Crystal record: Nb3W2Mo (P4mm)

The starting structure is that of W (Fm-3m), with 1/2 of the W replaced by Nb and 1/6 of the W replaced by Mo in one ordered arrangement.

How was it computed?
We optimised the atoms and lattice with plane-wave r2SCAN in our DFT code, keeping the symmetry. We then ran the hybrid HSE06 (our DFT code) and the hybrid HSE12+SOC (our DFT code) on the result. For comparison we relaxed it with PBEsol (our DFT code).

Computing times, on virtual CPUs of a shared Intel Xeon server
Method | k-points | One run
r2SCAN (our DFT code) | 13×13×4 | 2.2 min on 1 CPU
r2SCAN (VASP) | 13×13×4 | not given
PBEsol (our DFT code) | 13×13×4 | 91 s on 1 CPU
HSE06 (our DFT code) | 12×12×4 | 2.3 min on 8 CPUs
HSE12+SOC (our DFT code) | 12×12×4 | 6.7 min on 16 CPUs
One run is the wall time to compute the 6-atom cell from scratch, at fixed geometry with those k-points, plus any analysis of its bands, orbitals and charges, which differs between methods.

HSE06 tends to make a metal's bands too wide and its moments too large, so a GGA is often nearer to measurement. HSE12+SOC tends to make a metal's bands too wide and its moments too large, so a GGA is often nearer to measurement. HSE12 is a refit of the screened hybrid HSE06, with more exact exchange. The density of states is a broadened average over interpolated bands, and can be 20% or more from the value at the Fermi level itself.

Where are the atoms?
The crystal is tetragonal (P4mm). Its primitive cell in fractional coordinates:
a, b, c = 3.215, 3.215, 9.743 Å; α, β, γ = 90°, 90°, 90°
Nb 0 0 0.0005
Nb 0 0 0.3274
Nb 0.5 0.5 0.5047
Mo 0.5 0.5 0.165
W 0 0 0.673
W 0.5 0.5 0.8294

What does the calculation predict?
Property | Method and value
Formation energy (eV/atom) | r2SCAN gives −0.077, PBEsol gives −0.080
Volume per atom (Å³) | r2SCAN gives 16.79, PBEsol gives 16.42
Bulk modulus (GPa) | PBEsol gives 241
Density of states at E_F (states/eV per atom) | r2SCAN gives 0.63, HSE06 gives 0.56, PBEsol gives 0.61, HSE12+SOC gives 0.52
Shear modulus (GPa) | PBEsol gives 92
Debye temperature from elasticity (K) | PBEsol gives 355
Highest phonon at Γ (cm⁻¹) | PBEsol gives 258

It has no band gap in r2SCAN, and the states at the Fermi level are mainly Nb d and W d. It has none in HSE06 or HSE12+SOC either.

What is known of its stability?
At 0 K, PBEsol finds no imaginary vibration at the zone centre.